Relaxed structures: Na3AsSe4

In Na3AsSe4, every Se atom was replaced by S or Te. Each began in the structure of Na3AsSe4, and the atoms and the lattice relaxed within its symmetry.

Na3AsS4 (P-421c), held on the lattice of Na3AsSe4, relaxed in PBE (GPAW):
{"group": "P-42_1c", "cell": {"a": 7.431, "c": 7.475}, "sites": [["As", "2b", 0, 0, 0.5], ["Na", "2a", 0, 0, 0], ["Na", "4d", 0, 0.5, 0.3718], ["S", "8e", 0.1571, 0.186, 0.67]]}
